Relaxed structures: RhNiCu4

In RhNiCu4, a fraction x of the Rh atoms was replaced by Ru. Every composition used one cell of 12 atoms with 2 of these sites, and the atoms and the lattice relaxed.

RhNiCu4 (P4/mmm), relaxed in PBEsol:
{"group": "P4/mmm", "cell": {"a": 2.569, "c": 10.532}, "sites": [["Cu", "2g", 0, 0, 0.3216], ["Cu", "2h", 0.5, 0.5, 0.1574], ["Ni", "1a", 0, 0, 0], ["Rh", "1d", 0.5, 0.5, 0.5]]}

RhNiCu4 (P4/mmm), relaxed in HSE06:
{"group": "P4/mmm", "cell": {"a": 2.594, "c": 10.696}, "sites": [["Cu", "2g", 0, 0, 0.3227], ["Cu", "2h", 0.5, 0.5, 0.1571], ["Ni", "1a", 0, 0, 0], ["Rh", "1d", 0.5, 0.5, 0.5]]}

RuRhNi2Cu8 (I4/mmm), spin-polarized, relaxed in HSE06 (doubtful):
{"group": "I4/mmm", "cell": {"a": 3.676, "c": 21.725}, "sites": [["Cu", "4e", 0, 0, 0.1711], ["Cu", "4e", 0, 0, 0.3286], ["Cu", "8g", 0, 0.5, 0.0891], ["Ni", "4d", 0, 0.5, 0.25], ["Rh", "2a", 0, 0, 0], ["Ru", "2b", 0, 0, 0.5]]}

RuNiCu4 (P4/mmm), relaxed in PBEsol:
{"group": "P4/mmm", "cell": {"a": 2.522, "c": 10.892}, "sites": [["Cu", "2g", 0, 0, 0.3213], ["Cu", "2h", 0.5, 0.5, 0.1567], ["Ni", "1a", 0, 0, 0], ["Ru", "1d", 0.5, 0.5, 0.5]]}

RuNiCu4 (P4/mmm), relaxed in HSE06:
{"group": "P4/mmm", "cell": {"a": 2.512, "c": 11.33}, "sites": [["Cu", "2g", 0, 0, 0.3222], ["Cu", "2h", 0.5, 0.5, 0.156], ["Ni", "1a", 0, 0, 0], ["Ru", "1d", 0.5, 0.5, 0.5]]}
